Relaxed structures: HfInSe2

One point defect at a time was put into HfInSe2: Se vacancy (site 1 of 2); Hf vacancy. The perfect cell has 28 atoms. Its lattice was held, and the atoms relaxed.

HfInSe2 (R3m), relaxed in r2SCAN (VASP):
{"group": "R3m", "cell": {"a": 3.679, "c": 26.885}, "sites": [["Hf", "3a", 0, 0, 0.8367], ["In", "3a", 0, 0, 0], ["Se", "3a", 0, 0, 0.23], ["Se", "3a", 0, 0, 0.4435]]}

A neutral Se vacancy (site 1 of 2) in HfInSe2 (R3m), 28-atom cell, relaxed in PBEsol (VASP):
{"group": "R3", "cell": {"a": 9.575, "c": 25.365}, "sites": [["Hf", "3a", 0, 0, 0.307], ["Hf", "9b", 0.0457, 0.2377, 0.9745], ["Hf", "9b", 0.1476, 0.7142, 0.3051], ["In", "3a", 0, 0, 0.1454], ["In", "9b", 0.057, 0.2296, 0.8054], ["In", "9b", 0.1804, 0.7558, 0.1423], ["Se", "3a", 0, 0, 0.91], ["Se", "9b", 0.05, 0.2437, 0.5738], ["Se", "9b", 0.0549, 0.2446, 0.3717], ["Se", "9b", 0.138, 0.7172, 0.705], ["Se", "9b", 0.139, 0.7114, 0.9096]]}

A neutral Se vacancy (site 1 of 2) in HfInSe2 (R3m), 28-atom cell, relaxed in r2SCAN (VASP):
{"group": "R3", "cell": {"a": 9.733, "c": 26.885}, "sites": [["Hf", "3a", 0, 0, 0.265], ["Hf", "9b", 0.0459, 0.8172, 0.9328], ["Hf", "9b", 0.1436, 0.4278, 0.264], ["In", "3a", 0, 0, 0.4237], ["In", "9b", 0.099, 0.2334, 0.0973], ["In", "9b", 0.1937, 0.4311, 0.432], ["Se", "3a", 0, 0, 0.657], ["Se", "9b", 0.0427, 0.8043, 0.324], ["Se", "9b", 0.0535, 0.8066, 0.5382], ["Se", "9b", 0.1381, 0.4222, 0.6594], ["Se", "9b", 0.1431, 0.4223, 0.8719]]}

A neutral Hf vacancy in HfInSe2 (R3m), 28-atom cell, relaxed in PBEsol (VASP):
{"group": "R3", "cell": {"a": 9.575, "c": 25.365}, "sites": [["Hf", "9b", 0.0494, 0.2413, 0.1151], ["Hf", "9b", 0.1421, 0.7221, 0.4509], ["In", "3a", 0, 0, 0.2991], ["In", "9b", 0.0096, 0.247, 0.9378], ["In", "9b", 0.0815, 0.7072, 0.2914], ["Se", "3a", 0, 0, 0.0516], ["Se", "3a", 0, 0, 0.8477], ["Se", "9b", 0.0441, 0.233, 0.5125], ["Se", "9b", 0.0456, 0.2348, 0.719], ["Se", "9b", 0.1427, 0.7117, 0.8463], ["Se", "9b", 0.1454, 0.7138, 0.0541]]}
